Computed properties of Co2CuPtIr2Si6 (Pm)

Co2CuPtIr2Si6 was derived from CoPtNiSi3 (R3m; itself made from NiSi2 by substitution) by making a 1 + 1 superlattice of Pt and Cu (11-20) planes (on the ordered crystal's own axes), then replacing Ni by Ir.

The geometry is from r2SCAN (VASP, 500 eV cutoff) under symmetry constraints. Values from PBEsol (VASP) and the machine-learned potential MACE-MPA-0 follow a separate relaxation.

Computing times, on virtual CPUs of a shared AMD EPYC server
Method | k-points | One run
r2SCAN (VASP) | 8×5×5 | not given
r2SCAN (GPAW) | 8×5×5 | 7.3 min on 8 CPUs
PBEsol (VASP) | 8×5×5 | not given
MS-PBEl (VASP) | 8×5×5 | not given
MACE-MPA-0 | n/a | under 1 s on 1 CPU
One run is the wall time to compute the 12-atom cell from scratch, at fixed geometry with those k-points, plus any analysis of its bands, orbitals and charges, which differs between methods.

The cell's proportions changed by 28% as it relaxed. The properties listed below are for a state with no moment on Co. The density of states is a broadened average over interpolated bands, and can be 20% or more from the value at the Fermi level itself.

The crystal is monoclinic (Pm). Its primitive cell in fractional coordinates:
a, b, c = 3.756, 6.052, 7.666 Å; α, β, γ = 104.36°, 90°, 90°
Si 0 0.6316 0.8722
Si 0.5 0.0989 0.779
Si 0 0.0869 0.339
Si 0.5 0.6206 0.395
Si 0 0.4132 0.198
Si 0.5 0.8778 0.1355
Co 0 0.4582 0.4794
Co 0.5 0.995 0.4542
Ir 0 0.0409 0.9991
Ir 0.5 0.4607 0.0316
Cu 0 0.874 0.6387
Pt 0.5 0.4422 0.6784

Formation energy (eV/atom): r2SCAN gives −0.340, PBEsol gives −0.414, MACE-MPA-0 gives −0.375
Volume per atom (Å³): r2SCAN gives 14.07, PBEsol gives 13.88, MACE-MPA-0 gives 14.41
Density of states within 0.4 eV of E_F (states/eV per atom): r2SCAN gives 0.34, PBEsol gives 0.37

It has no band gap in r2SCAN.

At 0 K, MACE-MPA-0 finds almost no stiffness against one strain.